Relaxed structures: Hf3ZrO8

One point defect at a time was put into Hf3ZrO8: O vacancy (site 4 of 4); Hf vacancy (site 2 of 2); Zr-on-Hf antisite (site 2 of 2). The perfect cell has 24 atoms. Its lattice was held, and the atoms relaxed.

Hf3ZrO8 (P2/m), relaxed in PBE (Quantum ESPRESSO):
{"group": "P2/m", "cell": {"a": 4.881, "b": 3.246, "c": 9.768, "beta": 90.05}, "sites": [["Hf", "1e", 0.5, 0.5, 0], ["Hf", "2m", 0, 0, 0.7508], ["O", "2m", 0.3043, 0, 0.4023], ["O", "2m", 0.3055, 0, 0.9029], ["O", "2n", 0.1935, 0.5, 0.6539], ["O", "2n", 0.195, 0.5, 0.1522], ["Zr", "1h", 0.5, 0.5, 0.5]]}

A neutral O vacancy (site 4 of 4) in Hf3ZrO8 (P2/m), 24-atom cell, relaxed in PBE (Quantum ESPRESSO):
23
Lattice="-4.8814 3.2458 0.0022 4.8814 3.2458 -0.0022 0.0044 -3.2458 -9.7677" pbc="T T T"
Hf 2.454 -1.612 -9.762
Hf 2.454 1.612 -9.762
O 3.407 0 -8.821
O 0.942 -1.594 -8.303
O 0.942 1.594 -8.303
Hf -0.05 0 -7.351
Hf 0.032 3.246 -7.363
O -0.956 1.626 -6.412
O 3.925 1.62 -6.414
O 1.47 0 -5.833
O 1.479 3.246 -5.836
Zr -2.444 1.628 -4.884
Zr 2.437 1.618 -4.886
O -1.468 0 -3.931
O -1.485 3.246 -3.919
O -3.931 1.615 -3.365
O 0.951 1.631 -3.367
Hf 0.017 0 -2.442
Hf -0.013 3.246 -2.402
O -0.946 1.608 -1.467
O -0.946 4.884 -1.467
O 1.504 3.246 -0.951
O -3.349 3.246 -0.92

A neutral Hf vacancy (site 2 of 2) in Hf3ZrO8 (P2/m), 24-atom cell, spin-polarized, relaxed in PBE (Quantum ESPRESSO) (doubtful: the cell, or its vacuum, may be too small for this result):
23
Lattice="-4.8814 3.2458 0.0022 4.8814 3.2458 -0.0022 0.0044 -3.2458 -9.7677" pbc="T T T"
O -1.286 -0.44 -8.769
O 3.596 0.445 -8.772
O 0.882 1.625 -8.274
O 1.018 -1.62 -8.137
Hf 0.018 0.015 -7.273
Hf 0.018 3.235 -7.273
O -0.962 1.625 -6.355
O 3.974 1.625 -6.249
O 1.525 -0.007 -5.853
O 1.525 3.258 -5.853
Zr -2.455 1.625 -4.833
Zr 2.413 1.625 -4.842
O -1.562 -0.013 -3.883
O -1.562 3.263 -3.883
O -4.019 1.625 -3.467
O 0.872 1.625 -3.435
Hf -0.03 0.019 -2.406
Hf -0.03 3.231 -2.406
O -1.073 1.625 -1.574
O -0.855 4.871 -1.41
O -3.498 3.184 -1.013
O 1.383 3.312 -1.015
Hf 2.252 4.871 -0.111

A neutral Zr-on-Hf antisite (site 2 of 2) in Hf3ZrO8 (P2/m), 24-atom cell, relaxed in PBE (Quantum ESPRESSO):
{"group": "C2/m", "cell": {"a": 9.763, "b": 6.492, "c": 10.916, "beta": 116.51}, "sites": [["Hf", "2b", 0, 0.5, 0], ["Hf", "8j", 0.1252, 0.2499, 0.7504], ["O", "4i", 0.0199, 0.5, 0.3469], ["O", "4i", 0.0201, 0, 0.346], ["O", "4i", 0.2289, 0.5, 0.1522], ["O", "4i", 0.2294, 0, 0.1531], ["O", "8j", 0.0488, 0.2515, 0.9026], ["O", "8j", 0.2011, 0.2495, 0.5977], ["Zr", "2a", 0, 0, 0], ["Zr", "4i", 0.2497, 0.5, 0.5002]]}
